Tetragonal CoMo2Ni3GeSi5 from first principles

CoMo2Ni3GeSi5 was built from Co3Ni3GeSi5 (Pmm2; itself made from NiSi by substitution) by replacing 66.7% of the Co by Ir in an ordered pattern, then replacing Ir by Mo.

Structure relaxed by r2SCAN in the program VASP. Relaxed separately: PBEsol (VASP) and the machine-learned potential MACE-MPA-0.

Computing times, on virtual CPUs of a shared Intel Xeon server
Method | k-points | One run
r2SCAN (VASP) | 11×9×2 | not given
r2SCAN (GPAW) | 11×9×2 | 26 min on 8 CPUs
PBEsol (VASP) | 11×9×2 | not given
MACE-MPA-0 | n/a | under 1 s on 1 CPU
One run is the wall time to compute the 12-atom cell from scratch, at fixed geometry with those k-points, plus any analysis of its bands, orbitals and charges, which differs between methods.

A machine-learned potential finds that this structure, once disturbed, distorts and gains at least 8 meV per atom. r2SCAN tends to overstate a metal's moments. The density of states is a broadened average over interpolated bands, and can be 20% or more from the value at the Fermi level itself. The spins were started parallel, and another order may lie lower.

Property | r2SCAN | PBEsol | MACE-MPA-0
Formation energy (eV/atom) | −0.225 | −0.364 | −0.294
Spin moment per atom (μB) | 0.11 | 0.03 | n/a
Volume per atom (Å³) | 12.61 | 12.43 | 12.51
Bulk modulus (GPa) | n/a | n/a | 157
Density of states within 0.4 eV of E_F (states/eV per atom) | 0.46 | 0.56 | n/a

It has no band gap in r2SCAN, and the states at the Fermi level are mainly Mo d and Ni d.

At 0 K, MACE-MPA-0 finds it unstable, with imaginary vibration in a supercell of 48 atoms (down to 91i cm⁻¹).

The crystal is tetragonal (P4mm). Its primitive cell in POSCAR format:
CoMo2Ni3GeSi5
1.0
-3.1593 0 0
0 -3.1593 0
0 0 15.155
Si Mo Co Ni Ge
5 2 1 3 1
Direct
0 0 0.0448
0 0 0.3996
0.5 0.5 0.6114
0 0 0.7075
0.5 0.5 0.9509
0 0 0.2208
0 0 0.8772
0.5 0.5 0.1105
0 0 0.5538
0.5 0.5 0.4596
0.5 0.5 0.7637
0.5 0.5 0.3002